Relaxed structures: LaOBiS2

Biaxial strain was applied to a sheet of LaOBiS2 in its plane. Positive strain is tensile. Only the atoms relaxed in the strained cells.

A sheet of LaOBiS2, -1.6% biaxial strain in its plane, relaxed in PBE (Quantum ESPRESSO):
10
Lattice="3.9729 0 0 0 3.9729 0 0 0 23.9238" pbc="T T F"
S 0 1.986 6.196
Bi 1.986 0 6.661
S 1.986 0 9.174
La 0 1.986 10.674
O 0 0 11.962
O 1.986 1.986 11.962
La 1.986 0 13.249
S 0 1.986 14.75
Bi 0 1.986 17.263
S 1.986 0 17.728

A sheet of LaOBiS2, -0.8% biaxial strain in its plane, relaxed in PBE (Quantum ESPRESSO):
10
Lattice="4.0052 0 0 0 4.0052 0 0 0 23.9238" pbc="T T F"
S 0 2.003 6.271
Bi 2.003 0 6.698
S 2.003 0 9.206
La 0 2.003 10.686
O 0 0 11.962
O 2.003 2.003 11.962
La 2.003 0 13.237
S 0 2.003 14.718
Bi 0 2.003 17.226
S 2.003 0 17.653

A sheet of LaOBiS2, +0.8% biaxial strain in its plane, relaxed in PBE (Quantum ESPRESSO):
10
Lattice="4.0698 0 0 0 4.0698 0 0 0 23.9238" pbc="T T F"
S 0 2.035 6.414
Bi 2.035 0 6.77
S 2.035 0 9.268
La 0 2.035 10.711
O 0 0 11.962
O 2.035 2.035 11.962
La 2.035 0 13.213
S 0 2.035 14.656
Bi 0 2.035 17.154
S 2.035 0 17.51

A sheet of LaOBiS2, +1.6% biaxial strain in its plane, relaxed in PBE (Quantum ESPRESSO):
10
Lattice="4.1021 0 0 0 4.1021 0 0 0 23.9238" pbc="T T F"
S 0 2.051 6.487
Bi 2.051 0 6.806
S 2.051 0 9.299
La 0 2.051 10.723
O 0 0 11.962
O 2.051 2.051 11.962
La 2.051 0 13.201
S 0 2.051 14.624
Bi 0 2.051 17.117
S 2.051 0 17.437
